Relaxed structures: TaSnSSe3

Shear strain was applied to TaSnSSe3 between [11-20] and [1-100]. The strain is the decrease of the right angle between them, in hundredths of a radian. Only the atoms relaxed in the strained cells.

TaSnSSe3 (P3m1), relaxed in rVV10 (our DFT code):
{"group": "P3m1", "cell": {"a": 3.701, "c": 12.27}, "sites": [["S", "1a", 0, 0, 0.3783], ["Se", "1a", 0, 0, 0.8657], ["Se", "1c", "2/3", "1/3", 0.1397], ["Se", "1c", "2/3", "1/3", 0.6223], ["Sn", "1b", "1/3", "2/3", 0.003], ["Ta", "1b", "1/3", "2/3", 0.491]]}

TaSnSSe3 (P3m1), relaxed in BEEF-vdW (VASP):
{"group": "P3m1", "cell": {"a": 3.681, "c": 13.293}, "sites": [["S", "1a", 0, 0, 0.3879], ["Se", "1a", 0, 0, 0.8773], ["Se", "1c", "2/3", "1/3", 0.1282], ["Se", "1c", "2/3", "1/3", 0.6122], ["Sn", "1b", "1/3", "2/3", 0.0029], ["Ta", "1b", "1/3", "2/3", 0.4915]]}

TaSnSSe3 (P3m1), relaxed in r2SCAN+D3(BJ)-ATM (our DFT code):
{"group": "P3m1", "cell": {"a": 3.638, "c": 12.406}, "sites": [["S", "1a", 0, 0, 0.3804], ["Se", "1a", 0, 0, 0.8712], ["Se", "1c", "2/3", "1/3", 0.1348], ["Se", "1c", "2/3", "1/3", 0.619], ["Sn", "1b", "1/3", "2/3", 0.0032], ["Ta", "1b", "1/3", "2/3", 0.4913]]}

TaSnSSe3 (P3m1), relaxed in HSE06+D3(BJ) (our DFT code):
{"group": "P3m1", "cell": {"a": 3.573, "c": 11.833}, "sites": [["S", "1a", 0, 0, 0.3737], ["Se", "1a", 0, 0, 0.8642], ["Se", "1c", "2/3", "1/3", 0.1405], ["Se", "1c", "2/3", "1/3", 0.6269], ["Sn", "1b", "1/3", "2/3", 0.0027], ["Ta", "1b", "1/3", "2/3", 0.492]]}

TaSnSSe3 (P3m1), relaxed in rev-vdW-DF2 (CP2K):
{"group": "P3m1", "cell": {"a": 3.672, "c": 12.278}, "sites": [["S", "1a", 0, 0, 0.3785], ["Se", "1a", 0, 0, 0.8664], ["Se", "1c", "2/3", "1/3", 0.1406], ["Se", "1c", "2/3", "1/3", 0.6205], ["Sn", "1b", "1/3", "2/3", 0.0038], ["Ta", "1b", "1/3", "2/3", 0.4903]]}

TaSnSSe3 (P3m1), +1.5% shear strain between [11-20] and [1-100], relaxed in r2SCAN+D3(BJ) (our DFT code):
6
Lattice="1.8398 3.1594 0 1.7926 -3.1322 0 0 0 -12.3066" pbc="T T T"
Se 3.626 0.027 -10.708
Se 1.832 1.062 -7.631
Ta 1.811 -1.035 -6.047
S 3.624 0.027 -4.67
Se 1.83 1.062 -1.672
Sn 1.808 -1.035 -0.039

TaSnSSe3 (P3m1), +1.5% shear strain between [11-20] and [1-100], relaxed in rVV10 (our DFT code):
6
Lattice="1.8745 3.219 0 1.8265 -3.1913 0 0 0 -12.2685" pbc="T T T"
Se 3.697 0.027 -10.621
Se 1.863 1.083 -7.635
Ta 1.842 -1.053 -6.024
S 3.69 0.028 -4.641
Se 1.867 1.082 -1.714
Sn 1.845 -1.055 -0.037

TaSnSSe3 (P3m1), +1.5% shear strain between [11-20] and [1-100], relaxed in BEEF-vdW (VASP):
6
Lattice="1.8645 3.2017 0 1.8167 -3.1741 0 0 0 -13.2825" pbc="T T T"
Se 3.661 0.028 -11.649
Se 1.87 1.076 -8.135
Ta 1.847 -1.05 -6.531
S 0.004 0 -5.153
Se 1.842 1.077 -1.702
Sn 1.819 -1.049 -0.036

TaSnSSe3 (P3m1), +1.5% shear strain between [11-20] and [1-100], relaxed in r2SCAN+D3(BJ)-ATM (our DFT code):
6
Lattice="1.8424 3.1638 0 1.7951 -3.1366 0 0 0 -12.4056" pbc="T T T"
Se 3.63 0.027 -10.807
Se 1.835 1.064 -7.68
Ta 1.814 -1.036 -6.096
S 3.63 0.027 -4.719
Se 1.832 1.064 -1.673
Sn 1.81 -1.036 -0.039

TaSnSSe3 (P3m1), +1.5% shear strain between [11-20] and [1-100], relaxed in HSE06+D3(BJ) (our DFT code):
6
Lattice="1.8096 3.1075 0 1.7631 -3.0807 0 0 0 -11.837" pbc="T T T"
Se 3.568 0.027 -10.232
Se 1.802 1.044 -7.419
Ta 1.778 -1.018 -5.824
S 3.562 0.027 -4.423
Se 1.802 1.045 -1.663
Sn 1.78 -1.018 -0.033

TaSnSSe3 (P3m1), +1.5% shear strain between [11-20] and [1-100], relaxed in rev-vdW-DF2 (CP2K):
6
Lattice="1.8599 3.194 0 1.8122 -3.1664 0 0 0 -12.2782" pbc="T T T"
Se 3.667 0.028 -10.637
Se 1.85 1.074 -7.618
Ta 1.828 -1.046 -6.02
S 3.662 0.027 -4.648
Se 1.852 1.074 -1.726
Sn 1.83 -1.046 -0.046

TaSnSSe3 (P3m1), +3% shear strain between [11-20] and [1-100], relaxed in r2SCAN+D3(BJ) (our DFT code):
6
Lattice="1.8634 3.173 0 1.769 -3.1185 0 0 0 -12.3066" pbc="T T T"
Se 3.621 0.055 -10.708
Se 1.846 1.075 -7.631
Ta 1.804 -1.02 -6.047
S 3.614 0.054 -4.67
Se 1.845 1.076 -1.672
Sn 1.801 -1.021 -0.039

TaSnSSe3 (P3m1), +3% shear strain between [11-20] and [1-100], relaxed in rVV10 (our DFT code):
6
Lattice="1.8986 3.2329 0 1.8024 -3.1774 0 0 0 -12.2685" pbc="T T T"
Se 3.692 0.055 -10.621
Se 1.877 1.096 -7.635
Ta 1.835 -1.038 -6.024
S 3.679 0.055 -4.641
Se 1.882 1.095 -1.714
Sn 1.838 -1.041 -0.037

TaSnSSe3 (P3m1), +3% shear strain between [11-20] and [1-100], relaxed in BEEF-vdW (VASP):
6
Lattice="1.8884 3.2156 0 1.7927 -3.1603 0 0 0 -13.2825" pbc="T T T"
Se 3.658 0.056 -11.649
Se 1.881 1.089 -8.134
Ta 1.837 -1.036 -6.53
S 3.672 0.054 -5.153
Se 1.861 1.091 -1.703
Sn 1.815 -1.034 -0.037

TaSnSSe3 (P3m1), +3% shear strain between [11-20] and [1-100], relaxed in r2SCAN+D3(BJ)-ATM (our DFT code):
6
Lattice="1.866 3.1775 0 1.7715 -3.1229 0 0 0 -12.4056" pbc="T T T"
Se 3.625 0.055 -10.807
Se 1.849 1.076 -7.68
Ta 1.807 -1.022 -6.096
S 3.619 0.054 -4.719
Se 1.847 1.077 -1.673
Sn 1.803 -1.023 -0.039

TaSnSSe3 (P3m1), +3% shear strain between [11-20] and [1-100], relaxed in HSE06+D3(BJ) (our DFT code):
6
Lattice="1.8328 3.1208 0 1.7399 -3.0673 0 0 0 -11.837" pbc="T T T"
Se 3.562 0.054 -10.231
Se 1.816 1.058 -7.421
Ta 1.77 -1.005 -5.823
S 3.551 0.054 -4.423
Se 1.818 1.058 -1.663
Sn 1.773 -1.004 -0.032

TaSnSSe3 (P3m1), +3% shear strain between [11-20] and [1-100], relaxed in rev-vdW-DF2 (CP2K):
6
Lattice="1.8838 3.2078 0 1.7884 -3.1527 0 0 0 -12.2782" pbc="T T T"
Se 3.659 0.055 -10.637
Se 1.866 1.087 -7.618
Ta 1.823 -1.031 -6.02
S 3.654 0.054 -4.648
Se 1.865 1.088 -1.726
Sn 1.82 -1.033 -0.046

TaSnSSe3 (P3m1), +4.5% shear strain between [11-20] and [1-100], relaxed in r2SCAN+D3(BJ) (our DFT code):
6
Lattice="1.887 3.1867 0 1.7454 -3.1049 0 0 0 -12.3066" pbc="T T T"
Se 3.616 0.082 -10.708
Se 1.86 1.087 -7.631
Ta 1.797 -1.005 -6.046
S 3.603 0.081 -4.67
Se 1.86 1.089 -1.672
Sn 1.794 -1.008 -0.039

TaSnSSe3 (P3m1), +4.5% shear strain between [11-20] and [1-100], relaxed in rVV10 (our DFT code):
6
Lattice="1.9226 3.2468 0 1.7784 -3.1635 0 0 0 -12.2685" pbc="T T T"
Se 3.687 0.083 -10.62
Se 1.891 1.109 -7.636
Ta 1.828 -1.023 -6.024
S 3.669 0.083 -4.641
Se 1.898 1.109 -1.713
Sn 1.831 -1.028 -0.036

TaSnSSe3 (P3m1), +4.5% shear strain between [11-20] and [1-100], relaxed in BEEF-vdW (VASP):
6
Lattice="1.9123 3.2294 0 1.7688 -3.1465 0 0 0 -13.2825" pbc="T T T"
Se 3.656 0.086 -11.649
Se 1.891 1.1 -8.134
Ta 1.828 -1.021 -6.529
S 3.657 0.079 -5.153
Se 1.881 1.106 -1.703
Sn 1.812 -1.019 -0.037

TaSnSSe3 (P3m1), +4.5% shear strain between [11-20] and [1-100], relaxed in r2SCAN+D3(BJ)-ATM (our DFT code):
6
Lattice="1.8897 3.1911 0 1.7479 -3.1093 0 0 0 -12.4056" pbc="T T T"
Se 3.62 0.082 -10.807
Se 1.863 1.089 -7.68
Ta 1.8 -1.007 -6.095
S 3.608 0.081 -4.72
Se 1.862 1.091 -1.673
Sn 1.796 -1.009 -0.039

TaSnSSe3 (P3m1), +4.5% shear strain between [11-20] and [1-100], relaxed in HSE06+D3(BJ) (our DFT code):
6
Lattice="1.856 3.1342 0 1.7167 -3.0539 0 0 0 -11.837" pbc="T T T"
Se 3.557 0.08 -10.23
Se 1.83 1.071 -7.421
Ta 1.762 -0.991 -5.823
S 3.542 0.081 -4.424
Se 1.833 1.072 -1.663
Sn 1.767 -0.991 -0.032

TaSnSSe3 (P3m1), +4.5% shear strain between [11-20] and [1-100], relaxed in rev-vdW-DF2 (CP2K):
6
Lattice="1.9077 3.2215 0 1.7645 -3.1389 0 0 0 -12.2782" pbc="T T T"
Se 3.653 0.082 -10.638
Se 1.881 1.1 -7.618
Ta 1.818 -1.015 -6.019
S 3.645 0.082 -4.647
Se 1.88 1.101 -1.726
Sn 1.812 -1.019 -0.047
